FePt2Pd2Ni3 (P2/m)

The starting structure is that of NiPt (R-3m), with 1/4 of the Ni replaced by Fe and 1/2 of the Pt replaced by Pd in one ordered arrangement.

We optimised the atoms and lattice with plane-wave r2SCAN in our DFT code, keeping the symmetry. For comparison we relaxed it with the hybrid HSE06 (our DFT code) and PBEsol (our DFT code).

Computing times, on virtual CPUs of a shared AMD EPYC server
Method | k-points | One run
r2SCAN (our DFT code) | 8×13×4 | 2.6 min on 2 CPUs
PBEsol (our DFT code) | 8×13×4 | 2.3 min on 1 CPU
rMS-RPBEl (VASP) | 8×13×4 | not given
r2SCAN+rVV10 (our DFT code) | 8×13×4 | 76 s on 2 CPUs
HSE06 (our DFT code) | 7×11×3 | 94 s on 8 CPUs
HISS (our DFT code) | 7×11×3 | 1.7 min on 8 CPUs
PBEsol+DMFT (w2dynamics) | 14×8×4 | not given
One run is the wall time to compute the 8-atom cell from scratch, at fixed geometry with those k-points, plus any analysis of its bands, orbitals and charges, which differs between methods. DMFT's k-points and times are for primitive cells, which can have fewer atoms, and one run covers its bands and all the iterations of its loop.

r2SCAN tends to overstate a metal's moments. HSE06 tends to make a metal's bands too wide and its moments too large, so a GGA is often nearer to measurement. The density of states is a broadened average over interpolated bands, and can be 20% or more from the value at the Fermi level itself. Bulk FePt2Pd2Ni3 was computed with parallel spins. At its relaxed geometry under PBEsol, one antiparallel start ends about 25 meV per magnetic atom higher, and no other order was tried.

The crystal is monoclinic (P2/m). Its primitive cell in fractional coordinates:
a, b, c = 4.69, 2.705, 8.575 Å; α, β, γ = 90°, 100.19°, 90°
Fe 0 0.5 0.5
Ni 0 0 0
Ni 0.5 0 0.5
Ni 0.5 0.5 0
Pd 0.2544 0 0.7497
Pd 0.7456 0 0.2503
Pt 0.2489 0.5 0.2504
Pt 0.7511 0.5 0.7496

Formation energy (eV/atom): r2SCAN gives −0.084, HSE06 gives −0.331, PBEsol gives −0.025
Spin moment per atom (μB): r2SCAN gives 0.88, HSE06 gives 0.96, PBEsol gives 0.79
Volume per atom (Å³): r2SCAN gives 13.38, HSE06 gives 13.76, PBEsol gives 12.99
Bulk modulus (GPa): r2SCAN gives 201, PBEsol gives 227
Density of states within 0.4 eV of E_F (states/eV per atom): r2SCAN gives 0.76, HSE06 gives 0.29, PBEsol gives 1.23
Shear modulus (GPa): r2SCAN gives 88, PBEsol gives 97

It has no band gap in r2SCAN. It has none in HSE06 or HISS either. Dynamical mean-field theory (PBEsol+DMFT in w2dynamics; U = 6.6 eV and J = 0.82 eV on Fe d; U = 8.5 eV and J = 0.93 eV on Ni d; U = 5.1 eV and J = 0.7 eV on Pd d) describes the paramagnet at 600 K. Such results depend on U and J. The paramagnet is a metal whose carriers scatter strongly off the large moments of Fe, so no mass enhancement is given. It has unscreened d moments of up to 2.9 μB.

At 0 K, PBEsol finds no imaginary vibration at the zone centre.